Relaxed structures: TiCrCo2Sb2

Superlattices of TiCrCo2Sb2 and TiCrNi2Sb2 were built with (0001) interfaces. Each has n planes of Co and then n of Ni, and n was varied. Indices refer to the conventional cell of the ordered crystal (R3m). On the cubic axes of the simpler crystal in which Ti and Cr aren't told apart, (0001) is of the type {111}. Each stands free: its atoms and lattice relaxed, so the two kinds of layer share one in-plane lattice. The two pure crystals are given unstrained, in the same structure.

TiCrCoNiSb2 (R3m), 2 + 2 superlattice, spin-polarized, relaxed in PBEsol (VASP):
{"group": "R3m", "cell": {"a": 4.127, "c": 40.133}, "sites": [["Co", "3a", 0, 0, 0.0628], ["Co", "3a", 0, 0, 0.3101], ["Cr", "3a", 0, 0, 0.0005], ["Cr", "3a", 0, 0, 0.5001], ["Ni", "3a", 0, 0, 0.5642], ["Ni", "3a", 0, 0, 0.8108], ["Sb", "3a", 0, 0, 0.1254], ["Sb", "3a", 0, 0, 0.3736], ["Sb", "3a", 0, 0, 0.6276], ["Sb", "3a", 0, 0, 0.8743], ["Ti", "3a", 0, 0, 0.2518], ["Ti", "3a", 0, 0, 0.7486]]}
